Relaxed structures: AuAg8

Films of AuAg8 with (110) faces were cut to different thicknesses. Each has the bulk's composition, and bare surfaces. Indices refer to the conventional cell of the ordered crystal (I4/mmm). On the cubic axes of the simpler crystal in which Ag and Au aren't told apart, (110) is of the type {100}. The in-plane lattice was held at the bulk's, and all atoms relaxed.

The (110) surface of AuAg8 (I4/mmm), 6.1 Å film, relaxed in r2SCAN:
9
Lattice="6.4836 -0.0023 0 -1.3069 3.906 0 0 0 17.0548" pbc="T T F"
Ag 0 0 6.526
Ag 3.882 1.299 6.519
Ag 1.294 2.605 6.519
Ag 1.944 0.65 8.527
Au -0.653 1.953 8.527
Ag 3.233 3.253 8.527
Ag 0 0 10.528
Ag 3.882 1.299 10.535
Ag 1.294 2.605 10.535

The (110) surface of AuAg8 (I4/mmm), 6.1 Å film, relaxed in PBEsol:
9
Lattice="6.4074 0 0 -1.2902 3.8561 0 0 0 17.0548" pbc="T T F"
Ag 0 0 6.544
Ag 3.839 1.284 6.538
Ag 1.278 2.572 6.538
Ag 1.922 0.643 8.527
Au -0.645 1.928 8.527
Ag 3.196 3.213 8.527
Ag 0 0 10.511
Ag 3.839 1.284 10.517
Ag 1.278 2.572 10.517

The (110) surface of AuAg8 (I4/mmm), 12.2 Å film, relaxed in r2SCAN:
18
Lattice="6.4836 -0.0023 0 -1.3069 3.906 0 0 0 23.1311" pbc="T T F"
Ag 0 0 6.474
Ag 3.886 1.3 6.469
Ag 1.291 2.604 6.469
Ag 1.945 0.651 8.479
Au -0.653 1.953 8.484
Ag 3.232 3.253 8.479
Ag 0 0 10.538
Ag 3.885 1.3 10.54
Ag 1.292 2.604 10.54
Ag 1.945 0.651 12.592
Ag -0.653 1.953 12.593
Ag 3.232 3.253 12.592
Au 0 0 14.647
Ag 3.885 1.3 14.652
Ag 1.291 2.604 14.652
Ag 1.945 0.651 16.662
Ag -0.653 1.953 16.657
Ag 3.232 3.253 16.662

The (110) surface of AuAg8 (I4/mmm), 12.2 Å film, relaxed in PBEsol:
18
Lattice="6.4074 0 0 -1.2902 3.8561 0 0 0 23.1311" pbc="T T F"
Ag 0 0 6.538
Ag 3.84 1.285 6.532
Ag 1.277 2.571 6.532
Ag 1.923 0.643 8.519
Au -0.645 1.928 8.522
Ag 3.194 3.213 8.519
Ag 0 0 10.551
Ag 3.84 1.285 10.552
Ag 1.277 2.571 10.552
Ag 1.922 0.643 12.579
Ag -0.645 1.928 12.58
Ag 3.195 3.213 12.579
Au 0 0 14.609
Ag 3.84 1.285 14.612
Ag 1.278 2.571 14.612
Ag 1.922 0.643 16.599
Ag -0.645 1.928 16.593
Ag 3.195 3.213 16.599

The (110) surface of AuAg8 (I4/mmm), 18.2 Å film, relaxed in r2SCAN:
27
Lattice="6.4836 -0.0023 0 -1.3069 3.906 0 0 0 29.2074" pbc="T T F"
Ag 0 0 6.431
Ag 3.886 1.3 6.43
Ag 1.291 2.604 6.43
Ag 1.944 0.65 8.439
Au -0.653 1.953 8.437
Ag 3.233 3.253 8.439
Ag 0 0 10.497
Ag 3.884 1.3 10.498
Ag 1.292 2.604 10.498
Ag 1.944 0.651 12.543
Ag -0.653 1.953 12.549
Ag 3.232 3.253 12.543
Au 0 0 14.604
Ag 3.884 1.3 14.604
Ag 1.293 2.604 14.604
Ag 1.944 0.651 16.664
Ag -0.653 1.953 16.659
Ag 3.232 3.253 16.664
Ag 0 0 18.711
Ag 3.884 1.3 18.709
Ag 1.292 2.604 18.709
Ag 1.944 0.65 20.768
Au -0.653 1.953 20.77
Ag 3.233 3.253 20.768
Ag 0 0 22.776
Ag 3.886 1.3 22.778
Ag 1.291 2.604 22.778

The (110) surface of AuAg8 (I4/mmm), 18.2 Å film, relaxed in PBEsol:
27
Lattice="6.4074 0 0 -1.2902 3.8561 0 0 0 29.2074" pbc="T T F"
Ag 0 0 6.528
Ag 3.841 1.285 6.525
Ag 1.276 2.571 6.525
Ag 1.921 0.643 8.514
Au -0.645 1.928 8.514
Ag 3.196 3.213 8.514
Ag 0 0 10.547
Ag 3.839 1.285 10.549
Ag 1.278 2.571 10.549
Ag 1.922 0.643 12.57
Ag -0.645 1.928 12.574
Ag 3.196 3.213 12.57
Au 0 0 14.604
Ag 3.839 1.285 14.604
Ag 1.278 2.571 14.604
Ag 1.922 0.643 16.637
Ag -0.645 1.928 16.633
Ag 3.196 3.213 16.637
Ag 0 0 18.66
Ag 3.839 1.285 18.659
Ag 1.278 2.571 18.659
Ag 1.921 0.643 20.693
Au -0.645 1.928 20.693
Ag 3.196 3.213 20.693
Ag 0 0 22.679
Ag 3.841 1.285 22.683
Ag 1.276 2.571 22.683
